Relaxed structures: V3Ir

The amount of Pt in V3Ir was varied, by putting it in place of one Ir atom in cells of 32 and 16 atoms. In each cell the atoms and the lattice relaxed.

V3Ir (Pm-3n), relaxed in r2SCAN+rVV10:
{"group": "Pm-3n", "cell": {"a": 4.744}, "sites": [["Ir", "2a", 0, 0, 0], ["V", "6c", 0, 0.5, 0.25]]}

V3Ir (Pm-3n), relaxed in HSE06:
{"group": "Pm-3n", "cell": {"a": 4.731}, "sites": [["Ir", "2a", 0, 0, 0], ["V", "6c", 0, 0.5, 0.25]]}

Pt substituting for Ir in V3Ir (Pm-3n), 12.5% Pt, relaxed in r2SCAN:
{"group": "Im-3", "cell": {"a": 9.519}, "sites": [["Ir", "6b", 0, 0, 0.5], ["Ir", "8c", 0.25, 0.25, 0.25], ["Pt", "2a", 0, 0, 0], ["V", "24g", 0, 0.1253, 0.2519], ["V", "24g", 0, 0.3749, 0.25]]}

Pt substituting for Ir in V3Ir (Pm-3n), 12.5% Pt, relaxed in PBEsol:
{"group": "Im-3", "cell": {"a": 9.465}, "sites": [["Ir", "6b", 0, 0, 0.5], ["Ir", "8c", 0.25, 0.25, 0.25], ["Pt", "2a", 0, 0, 0], ["V", "24g", 0, 0.1253, 0.2519], ["V", "24g", 0, 0.3749, 0.25]]}

Pt substituting for Ir in V3Ir (Pm-3n), 12.5% Pt, relaxed in r2SCAN+rVV10:
{"group": "Im-3", "cell": {"a": 9.495}, "sites": [["Ir", "6b", 0, 0, 0.5], ["Ir", "8c", 0.25, 0.25, 0.25], ["Pt", "2a", 0, 0, 0], ["V", "24g", 0, 0.1253, 0.2518], ["V", "24g", 0, 0.3749, 0.25]]}

Pt substituting for Ir in V3Ir (Pm-3n), 12.5% Pt, relaxed in HSE06:
{"group": "Im-3", "cell": {"a": 9.471}, "sites": [["Ir", "6b", 0, 0, 0.5], ["Ir", "8c", 0.25, 0.25, 0.25], ["Pt", "2a", 0, 0, 0], ["V", "24g", 0, 0.1252, 0.2518], ["V", "24g", 0, 0.3748, 0.2501]]}

Pt substituting for Ir in V3Ir (Pm-3n), 25% Pt, relaxed in r2SCAN:
{"group": "Fm-3", "cell": {"a": 9.525}, "sites": [["Ir", "4b", 0, 0, 0.5], ["Ir", "8c", 0.25, 0.25, 0.25], ["Pt", "4a", 0, 0, 0], ["V", "48h", 0, 0.2483, 0.3746]]}

Pt substituting for Ir in V3Ir (Pm-3n), 25% Pt, relaxed in PBEsol:
{"group": "Fm-3", "cell": {"a": 9.471}, "sites": [["Ir", "4b", 0, 0, 0.5], ["Ir", "8c", 0.25, 0.25, 0.25], ["Pt", "4a", 0, 0, 0], ["V", "48h", 0, 0.2483, 0.3746]]}

Pt substituting for Ir in V3Ir (Pm-3n), 25% Pt, relaxed in r2SCAN+rVV10:
{"group": "Fm-3", "cell": {"a": 9.501}, "sites": [["Ir", "4b", 0, 0, 0.5], ["Ir", "8c", 0.25, 0.25, 0.25], ["Pt", "4a", 0, 0, 0], ["V", "48h", 0, 0.2484, 0.3746]]}

Pt substituting for Ir in V3Ir (Pm-3n), 25% Pt, relaxed in HSE06:
{"group": "Fm-3", "cell": {"a": 9.479}, "sites": [["Ir", "4b", 0, 0, 0.5], ["Ir", "8c", 0.25, 0.25, 0.25], ["Pt", "4a", 0, 0, 0], ["V", "48h", 0, 0.2485, 0.3746]]}
